Crystal record: BiSb3Te6 (Imm2)

The starting structure is that of Sb2Te3 (Immm), with 1/4 of the Sb replaced by Bi in one ordered arrangement.

We optimised the atoms and lattice with plane-wave r2SCAN in our DFT code, keeping the symmetry. We then ran the hybrid HSE06 (our DFT code) on the result. For comparison we relaxed it with PBEsol (our DFT code) and the machine-learned potential PET-OMAD-S.

Computing times, on virtual CPUs of a shared AMD EPYC server
Method | k-points | One run
r2SCAN (our DFT code) | 7×7×7 | 2.7 min on 2 CPUs
r2SCAN (VASP) | 7×7×7 | not given
PBEsol (our DFT code) | 7×7×7 | 3.1 min on 1 CPU
HSE06 (our DFT code) | 7×7×7 | 93 s on 16 CPUs
HSE12s (our DFT code) | 7×7×7 | 3.1 min on 16 CPUs
PET-OMAD-S | n/a | under 1 s on 1 CPU
One run is the wall time to compute the 10-atom cell from scratch, at fixed geometry with those k-points, plus any analysis of its bands, orbitals and charges, which differs between methods.

HSE06 tends to make a metal's bands too wide and its moments too large, so a GGA is often nearer to measurement. The density of states is a broadened average over interpolated bands, and can be 20% or more from the value at the Fermi level itself.

data_BiSb3Te6
_symmetry_space_group_name_H-M 'Imm2'
_symmetry_Int_Tables_number 44
_cell_length_a 4.419
_cell_length_b 6.371
_cell_length_c 23.06
_cell_angle_alpha 90
_cell_angle_beta 90
_cell_angle_gamma 90
loop_
_atom_site_label
_atom_site_fract_x
_atom_site_fract_y
_atom_site_fract_z
Sb1 0 0.5 0.103
Sb2 0 0.5 0.3018
Sb3 0.5 0 0.1954
Te1 0 0 0.8909
Te2 0 0 0.1072
Te3 0 0 0.3034
Te4 0 0 0.6949
Te5 0 0 0.503
Te6 0 0.5 0.5
Bi1 0.5 0 0.4004

At 0 K, PBEsol finds almost no stiffness against one strain.

Property | Method and value
Formation energy (eV/atom) | r2SCAN gives 0.015, PBEsol gives −0.021, PET-OMAD-S gives −0.053
Volume per atom (Å³) | r2SCAN gives 32.47, PBEsol gives 31.10, PET-OMAD-S gives 31.14
Density of states at E_F (states/eV per atom) | r2SCAN gives 0.64, HSE06 gives 0.57, PBEsol gives 0.66
Highest phonon at Γ (cm⁻¹) | PBEsol gives 140, PET-OMAD-S gives 147

It has no band gap in r2SCAN, and the states at the Fermi level are mainly Te p and Sb p. It has none in HSE06 or HSE12s either.

A sample of this composition has been made, with a cell that fits R-3m (Serrano-Sánchez et al., 2017).